Magnetic moments of Cr2SiO5 (Cmc21)

The starting structure is that of Bi2GeO5 (Cmc21), with Bi replaced by Cr, and Ge replaced by Si.

VASP relaxed the atoms and the lattice in PBE+U, with PBE PAW potentials (O, Si, Cr_pv), a 520 eV cutoff, Gaussian smearing of 0.05 eV, U = 3.7 eV on Cr d and 5×5×4 k-points along the computed cell's own vectors. r2SCAN was run once at that geometry, with no U, from the same starting spins. Its potential for Cr has the 3p shell in the core. The spins are collinear and spin–orbit coupling is left out, so no moment has an orbital part. An atom's moment is the part within a sphere round it, so the atoms' moments needn't add up to the cell's. In a test, such moments on V to Ni lay typically 0.2 to 0.4 μB from measured ordered moments. In a test, a search of spin orders like the one below ended with antiparallel spins for three in four known antiferromagnets, and with parallel ones for seven in eight ferromagnets.

Computing times, on virtual CPUs of a shared Intel Xeon server
Method | k-points | Work | Runs | Total CPU time
PBE+U (VASP) | 5×5×4 | 1 cell of 16 atoms, relaxed | 6 | 63 min
r2SCAN (VASP) | 5×5×4 | 1 cell of 16 atoms, fixed geometry | 1 | 29 min
A total includes any relaxation, mostly from another method's geometry, and further runs for band edges, spin states, other properties or references, whose cells and meshes can differ.

The atoms moved far, or the cell changed much in shape, as it relaxed. So its bonds may not be those of the starting structure. The PBE+U formation energy is against the pure elements, each relaxed by the same method but with no U on Cr. It includes the fitted corrections of Wang et al. (2021) that the Materials Project uses: −0.687 eV for each O and −1.999 eV for each Cr. In a test on known compounds, such values lay typically 0.05 eV per atom from measured enthalpies, and over 0.18 in one case of ten. It doesn't show whether the crystal is stable against other compounds.

The crystal is orthorhombic (Cmc21). Its 16-atom cell in extended XYZ format, in Å:
16
Lattice="7.0986 -2.6566 0 7.0986 2.6566 0 0 0 5.2409" pbc="T T T"
O 3.495 -0.65 2.626
O 10.702 0.65 0.006
O 3.495 0.65 0.006
O 10.702 -0.65 2.626
O 5.779 -1.97 1.928
O 8.418 1.97 4.549
O 7.099 -0.107 3.311
O 7.099 0.107 0.69
O 8.418 -1.97 1.928
O 5.779 1.97 4.549
Si 7.099 -1.01 1.909
Si 7.099 1.01 4.53
Cr 11.661 0.674 3.55
Cr 2.537 -0.674 0.929
Cr 11.661 -0.674 0.929
Cr 2.537 0.674 3.55

Spin moments in μB, in the same order of atoms:
PBE+U: −0.06 −0.06 −0.06 −0.06 −0.01 −0.01 0.00 0.00 −0.01 −0.01 0.00 0.00 2.96 2.96 2.96 2.96
r2SCAN: −0.02 −0.02 −0.02 −0.02 0.01 0.01 0.00 0.00 0.01 0.01 0.00 0.00 2.90 2.90 2.90 2.90

Net spin moment of the 16-atom cell: PBE+U gives 12.00 μB, r2SCAN gives 12.00 μB
Formation energy: PBE+U gives −2.515 eV/atom
Volume: PBE+U gives 12.35 Å³ per atom

In PBE+U the state given has parallel spins, and a gap at the computed k-points. Its spins started with sizes of 4 μB on Cr. The crystal was first relaxed from a start with parallel spins, and two other patterns of signs were then tried at that geometry. The first state is the one given. The nearest other had antiparallel spins that cancel, and lay 12 meV per atom of Cr above it. An order that wasn't tried may lie lower. The relaxation kept the symmetry of the atoms and their starting spins. Any distortions of under 0.02 Å were then averaged out.